Relaxed structures: LaYSbTe

One point defect at a time was put into LaYSbTe: Y vacancy; Sb vacancy; Te vacancy. The perfect cell has 28 atoms. Its lattice was held, and the atoms relaxed.

LaYSbTe (R3m), relaxed in PBEsol:
{"group": "R3m", "cell": {"a": 4.428, "c": 21.704}, "sites": [["La", "3a", 0, 0, 0.9995], ["Sb", "3a", 0, 0, 0.7516], ["Te", "3a", 0, 0, 0.2418], ["Y", "3a", 0, 0, 0.4941]]}

A neutral Y vacancy in LaYSbTe (R3m), 28-atom cell, relaxed in r2SCAN:
{"group": "R3", "cell": {"a": 11.882, "c": 22.103}, "sites": [["La", "3a", 0, 0, 0.8569], ["La", "9b", 0.0472, 0.8118, 0.5217], ["La", "9b", 0.145, 0.4304, 0.859], ["Sb", "3a", 0, 0, 0.1051], ["Sb", "9b", 0.0484, 0.8102, 0.7723], ["Sb", "9b", 0.1417, 0.4268, 0.1056], ["Te", "3a", 0, 0, 0.616], ["Te", "9b", 0.0487, 0.8065, 0.2813], ["Te", "9b", 0.1439, 0.4285, 0.6154], ["Y", "9b", 0.0501, 0.8086, 0.0307], ["Y", "9b", 0.1406, 0.4246, 0.3639]]}

A neutral Y vacancy in LaYSbTe (R3m), 28-atom cell, relaxed in PBEsol:
{"group": "R3", "cell": {"a": 11.716, "c": 21.704}, "sites": [["La", "3a", 0, 0, 0.1424], ["La", "9b", 0.0465, 0.2368, 0.8078], ["La", "9b", 0.1436, 0.713, 0.1436], ["Sb", "3a", 0, 0, 0.8947], ["Sb", "9b", 0.0468, 0.2354, 0.562], ["Sb", "9b", 0.1438, 0.7155, 0.8943], ["Te", "3a", 0, 0, 0.384], ["Te", "9b", 0.0491, 0.2384, 0.0513], ["Te", "9b", 0.1426, 0.7136, 0.3846], ["Y", "9b", 0.0497, 0.2418, 0.3035], ["Y", "9b", 0.1424, 0.7169, 0.6366]]}

A neutral Sb vacancy in LaYSbTe (R3m), 28-atom cell, relaxed in r2SCAN:
{"group": "R3", "cell": {"a": 11.882, "c": 22.103}, "sites": [["La", "3a", 0, 0, 0.4276], ["La", "9b", 0.0489, 0.81, 0.0949], ["La", "9b", 0.1425, 0.4298, 0.4294], ["Sb", "9b", 0.0498, 0.8095, 0.3438], ["Sb", "9b", 0.1426, 0.4265, 0.6768], ["Te", "3a", 0, 0, 0.187], ["Te", "9b", 0.0464, 0.8081, 0.8538], ["Te", "9b", 0.1418, 0.4299, 0.1869], ["Y", "3a", 0, 0, 0.9358], ["Y", "9b", 0.0471, 0.8061, 0.6003], ["Y", "9b", 0.143, 0.4275, 0.9354]]}

A neutral Sb vacancy in LaYSbTe (R3m), 28-atom cell, relaxed in PBEsol:
{"group": "R3", "cell": {"a": 11.716, "c": 21.704}, "sites": [["La", "3a", 0, 0, 0.5714], ["La", "9b", 0.0455, 0.2364, 0.2366], ["La", "9b", 0.1435, 0.7157, 0.5711], ["Sb", "9b", 0.0496, 0.2401, 0.9899], ["Sb", "9b", 0.143, 0.7166, 0.3226], ["Te", "3a", 0, 0, 0.8131], ["Te", "9b", 0.0448, 0.2374, 0.4802], ["Te", "9b", 0.1404, 0.7125, 0.8129], ["Y", "3a", 0, 0, 0.0654], ["Y", "9b", 0.0488, 0.239, 0.7321], ["Y", "9b", 0.1404, 0.7128, 0.0667]]}

A neutral Te vacancy in LaYSbTe (R3m), 28-atom cell, relaxed in r2SCAN:
{"group": "R3", "cell": {"a": 11.882, "c": 22.103}, "sites": [["La", "3a", 0, 0, 0.5715], ["La", "9b", 0.0453, 0.8097, 0.2383], ["La", "9b", 0.1431, 0.4284, 0.5716], ["Sb", "3a", 0, 0, 0.8198], ["Sb", "9b", 0.0452, 0.8074, 0.4864], ["Sb", "9b", 0.1405, 0.4282, 0.8194], ["Te", "9b", 0.0483, 0.8092, 0.9966], ["Te", "9b", 0.1429, 0.4275, 0.3293], ["Y", "3a", 0, 0, 0.0778], ["Y", "9b", 0.0482, 0.8099, 0.7445], ["Y", "9b", 0.1418, 0.4294, 0.0778]]}

A neutral Te vacancy in LaYSbTe (R3m), 28-atom cell, relaxed in PBEsol:
{"group": "R3", "cell": {"a": 11.716, "c": 21.704}, "sites": [["La", "3a", 0, 0, 0.4276], ["La", "9b", 0.0481, 0.2381, 0.0941], ["La", "9b", 0.1431, 0.7116, 0.4278], ["Sb", "3a", 0, 0, 0.1801], ["Sb", "9b", 0.0452, 0.2386, 0.8473], ["Sb", "9b", 0.1401, 0.7115, 0.1798], ["Te", "9b", 0.049, 0.2394, 0.3375], ["Te", "9b", 0.1425, 0.7152, 0.6701], ["Y", "3a", 0, 0, 0.9232], ["Y", "9b", 0.0452, 0.2364, 0.5896], ["Y", "9b", 0.1435, 0.7148, 0.9231]]}
